Computed properties of MoReC2S2 (P2/m)

MoReC2S2 was built from MoCrC2Se2 (P2/m; itself made from CrSb2 by substitution) by replacing Cr by Re, then replacing Se by S.

Structure relaxed by LDA in the program Quantum ESPRESSO. Relaxed separately: the machine-learned potential SevenNet-l3i5.

Computing times, on virtual CPUs of a shared server
Method | k-points | One run
LDA (Quantum ESPRESSO) | 8×12×7 | 1.8 min on 8 CPUs
r2SCAN+rVV10 (VASP) | 8×12×7 | not given
SevenNet-l3i5 | n/a | under 1 s on 1 CPU
One run is the wall time to compute the 6-atom cell from scratch, at fixed geometry with those k-points, plus any analysis of its bands, orbitals and charges, which differs between methods.

A machine-learned potential finds that this structure, once disturbed, distorts and gains at least 108 meV per atom. The density of states is a broadened average over interpolated bands, and can be 20% or more from the value at the Fermi level itself. The formation energy's elemental references include diamond-cubic C and the S8 molecule.

Property | LDA | SevenNet-l3i5
Formation energy (eV/atom) | 0.444 | 0.455
Volume per atom (Å³) | 13.69 | 14.47
Bulk modulus (GPa) | n/a | 191
Density of states at E_F (states/eV per atom) | 0.37 | n/a

It has no band gap in LDA.

At 0 K, SevenNet-l3i5 finds it unstable, with imaginary vibration at the zone centre (down to 174i cm⁻¹). In LDA it is unstable against its elements.

data_MoReC2S2
_symmetry_space_group_name_H-M 'P2/m'
_symmetry_Int_Tables_number 10
_cell_length_a 4.891
_cell_length_b 3.009
_cell_length_c 5.682
_cell_angle_alpha 90
_cell_angle_beta 100.89
_cell_angle_gamma 90
loop_
_atom_site_label
_atom_site_fract_x
_atom_site_fract_y
_atom_site_fract_z
C1 0.2607 0 0.3134
Re1 0 0 0
S1 0.7106 0.5 0.1562
Mo1 0.5 0.5 0.5